Al8Sn (I4/mmm)

This crystal was built from Al8Ge (I4/mmm) by replacing Ge by Sn.

Our DFT code relaxed the cell in r2SCAN, with our DFT code's soft PAW datasets, plane waves to 500 eV, Gaussian smearing of 0.1 eV. A copy was also relaxed with the hybrid HSE06 (our DFT code), PBEsol (our DFT code) and the machine-learned potential PET-MAD-S 1.6.

Computing times, on virtual CPUs of a shared Intel Xeon server
Method | k-points | One run
r2SCAN (our DFT code) | 8×8×8 | 1.9 min on 1 CPU
PBEsol (our DFT code) | 8×8×8 | 75 s on 1 CPU
r2SCAN+rVV10 (our DFT code) | 8×8×8 | 68 s on 1 CPU
SCAN+rVV10 (VASP) | 8×8×8 | not given
HSE06 (our DFT code) | 8×8×8 | 97 s on 8 CPUs
PET-MAD-S 1.6 | n/a | under 1 s on 1 CPU
One run is the wall time to compute the 9-atom cell from scratch, at fixed geometry with those k-points, plus any analysis of its bands, orbitals and charges, which differs between methods.

r2SCAN: This metal's shear constants change too much with the k-mesh or smearing to give. HSE06 tends to make a metal's bands too wide and its moments too large, so a GGA is often nearer to measurement. The density of states is a broadened average over interpolated bands, and can be 20% or more from the value at the Fermi level itself.

The crystal is tetragonal, I4/mmm (No. 139), with a = 8.830 Å, c = 3.967 Å. Its sites are Al 8h (0.325, 0.325, 0), 8i (0, 0.340, 0); Sn 2a (0, 0, 0).

Property | r2SCAN | HSE06 | PBEsol | PET-MAD-S 1.6
Formation energy (eV/atom) | 0.106 | 0.089 | 0.057 | 0.085
Volume per atom (Å³) | 17.18 | 17.57 | 17.43 | 17.13
Bulk modulus (GPa) | 81 | 74 | 74 | 81
Density of states at E_F (states/eV per atom) | 0.38 | 0.36 | 0.41 | n/a
Highest phonon at Γ (cm⁻¹) | n/a | 279 | 278 | 294

It has no band gap in r2SCAN, and the states at the Fermi level are mainly Al p and Al s. It has none in HSE06 either.

At 0 K, PET-MAD-S 1.6 finds no imaginary vibration in a supercell of 72 atoms. In r2SCAN it is unstable against its elements.